BaSrSnO4 (Cmcm)

BaSrSnO4 was modelled from Sr2SnO4 (I4/mmm) by replacing 50% of the Sr by Ca in an ordered pattern, then replacing Ca by Ba.

Method
The geometry is from HSE06 (VASP, 520 eV cutoff) under symmetry constraints. Values from r2SCAN (VASP) and the machine-learned potential MACE-MPA-0 follow a separate relaxation.

Computing times, on virtual CPUs of a shared Intel Xeon server
Method | k-points | One run
HSE06 (VASP) | 3×3×3 | 13 min on 16 CPUs
r2SCAN (VASP) | 5×5×5 | 6.6 min on 2 CPUs
G0W0@r2SCAN (VASP) | 3×3×3 | 40 min on 16 CPUs
evGW0@PBEsol (VASP) | 2×2×2 | 41 min on 16 CPUs
MACE-MPA-0 | n/a | under 1 s on 1 CPU
One run is the wall time to compute the 14-atom cell from scratch, at fixed geometry with those k-points, plus any analysis of its bands, orbitals and charges, which differs between methods. Semilocal runs correct the energies, forces and stresses of HSE06 (VASP) for a coarse k-mesh, and a single run's time leaves them out.

The HSE06 k-mesh is coarse, which can put its gap about 0.05 eV off.

Structure
The crystal is orthorhombic (Cmcm). Its primitive cell in POSCAR format:
BaSrSnO4
1.0
-4.1101 4.1101 0
-4.1074 -4.1074 0
-2.0537 -2.0537 6.4722
O Sr Ba Sn
8 2 2 2
Direct
0.75 0.25 0
0.25 0.75 0
0.25 0.25 0
0.75 0.75 0
0 0.8376 0.3249
0.5 0.344 0.312
0.5 0.6624 0.6751
0 0.156 0.688
0 0.6436 0.7128
0.5 0.8564 0.2872
0.5 0.1488 0.7025
0 0.3512 0.2975
0 0.998 0.004
0.5 0.502 0.996

Sn has 6 O at 2.05 to 2.08 Å.

Properties
Property | HSE06 | r2SCAN | MACE-MPA-0
Band gap (eV) | 4.47 | 3.45 | n/a
Formation energy (eV/atom) | −2.450 | −2.648 | −2.486
Volume per atom (Å³) | 15.61 | 15.72 | 16.19
Bulk modulus (GPa) | n/a | n/a | 102
Harmonic-mean electron mass (m_e) | n/a | 0.376 | n/a

In HSE06 the gap is direct; the valence edge is mainly O p; the conduction edge is mainly Sn s and O s. The self-consistent evGW0@PBEsol in the program VASP gives a band gap of 4.77 eV. HLE16 in the program VASP disagrees on the harmonic-mean electron mass, giving 0.507 m_e.

Stability
At 0 K, MACE-MPA-0 finds it unstable, with imaginary vibration at the zone centre (down to 76i cm⁻¹).